Nb2Mo2Se5S (Pm)

Nb2Mo2Se5S was derived from NbMoSe3 (P21/m) by replacing 16.7% of the Se by S in an ordered pattern.

VASP relaxed the cell in r2SCAN, with PBE PAW potentials (S, Se, Nb_sv, Mo_sv), a 450 eV cutoff, Gaussian smearing of 0.1 eV. A copy was also relaxed with PBE (GPAW) and the machine-learned potential PET-OMat-S.

Computing times, on virtual CPUs of a shared server
Method | k-points | One run
r2SCAN (VASP) | 5×10×4 | not given
r2SCAN (GPAW) | 5×10×4 | 6.1 min on 8 CPUs
PBE (GPAW) | 5×10×4 | 3.3 min on 6 CPUs
LAK (VASP) | 5×10×4 | not given
PET-OMat-S | n/a | under 1 s on 1 CPU
One run is the wall time to compute the 10-atom cell from scratch, at fixed geometry with those k-points, plus any analysis of its bands, orbitals and charges, which differs between methods.

The density of states is a broadened average over interpolated bands, and can be 20% or more from the value at the Fermi level itself. The formation energy's elemental references include the S8 molecule.

Property | r2SCAN | PBE | PET-OMat-S
Formation energy (eV/atom) | −0.805 | −0.701 | −0.666
Volume per atom (Å³) | 19.72 | 19.45 | 19.59
Bulk modulus (GPa) | n/a | n/a | 59
Density of states within 0.4 eV of E_F (states/eV per atom) | 0.37 | 0.45 | n/a

It has no band gap in r2SCAN, and the states at the Fermi level are mainly Nb d and Mo d. The tight-binding model GFN1-xTB disagrees on the density of states within 0.4 eV of E_F, giving 0.58 states/eV per atom. Local-orbital PBE in the program SIESTA has no result, as it relaxes the crystal to another structure.

At 0 K, PET-OMat-S finds it unstable, with imaginary vibration in a supercell of 80 atoms (down to 67i cm⁻¹). Its r2SCAN energy of mixing from NbMoSe3 and NbMoS3 in the P21/m structure is +27 meV/atom.

The crystal is monoclinic (Pm). Its primitive cell in extended XYZ format, in Å:
10
Lattice="6.624 0 -0.0485 0 3.3775 0 -2.4731 0 8.8322" pbc="T T T"
S 5.868 2.533 1.454
Se -1.83 0.844 7.363
Se 1.488 2.533 7.008
Se 2.667 0.844 1.798
Se 3.583 2.533 4.496
Se 0.598 0.844 4.249
Nb -0.321 2.533 8.797
Nb 4.523 0.844 0.028
Mo -0.779 2.533 5.459
Mo 4.958 0.844 3.268